Relaxed structures: ZrTaC2

In ZrTaC2, every Zr atom was replaced by Ti, Nb or Hf. Each began in the structure of ZrTaC2, and the atoms and the lattice relaxed within its symmetry.

ZrTaC2 (P4/mmm), relaxed in r2SCAN (VASP):
{"group": "P4/mmm", "cell": {"a": 3.242, "c": 4.568}, "sites": [["C", "1b", 0, 0, 0.5], ["C", "1c", 0.5, 0.5, 0], ["Ta", "1a", 0, 0, 0], ["Zr", "1d", 0.5, 0.5, 0.5]]}

ZrTaC2 (P4/mmm), relaxed in LAK (VASP):
{"group": "P4/mmm", "cell": {"a": 3.262, "c": 4.597}, "sites": [["C", "1b", 0, 0, 0.5], ["C", "1c", 0.5, 0.5, 0], ["Ta", "1a", 0, 0, 0], ["Zr", "1d", 0.5, 0.5, 0.5]]}

TiTaC2 (P4/mmm), relaxed in LAK (VASP):
{"group": "P4/mmm", "cell": {"a": 3.136, "c": 4.425}, "sites": [["C", "1b", 0, 0, 0.5], ["C", "1c", 0.5, 0.5, 0], ["Ta", "1a", 0, 0, 0], ["Ti", "1d", 0.5, 0.5, 0.5]]}

NbTaC2 (P4/mmm), relaxed in LAK (VASP):
{"group": "P4/mmm", "cell": {"a": 3.184, "c": 4.504}, "sites": [["C", "1b", 0, 0, 0.5], ["C", "1c", 0.5, 0.5, 0], ["Nb", "1d", 0.5, 0.5, 0.5], ["Ta", "1a", 0, 0, 0]]}

NbTaC2 (P4/mmm), held on the lattice of ZrTaC2, relaxed in r2SCAN (VASP):
{"group": "P4/mmm", "cell": {"a": 3.242, "c": 4.568}, "sites": [["C", "1b", 0, 0, 0.5], ["C", "1c", 0.5, 0.5, 0], ["Nb", "1d", 0.5, 0.5, 0.5], ["Ta", "1a", 0, 0, 0]]}

NbTaC2 (P4/mmm), held on the lattice of ZrTaC2, relaxed in PBEsol (VASP):
{"group": "P4/mmm", "cell": {"a": 3.218, "c": 4.537}, "sites": [["C", "1b", 0, 0, 0.5], ["C", "1c", 0.5, 0.5, 0], ["Nb", "1d", 0.5, 0.5, 0.5], ["Ta", "1a", 0, 0, 0]]}

NbTaC2 (P4/mmm), held on the lattice of ZrTaC2, relaxed in LAK (VASP):
{"group": "P4/mmm", "cell": {"a": 3.262, "c": 4.597}, "sites": [["C", "1b", 0, 0, 0.5], ["C", "1c", 0.5, 0.5, 0], ["Nb", "1d", 0.5, 0.5, 0.5], ["Ta", "1a", 0, 0, 0]]}
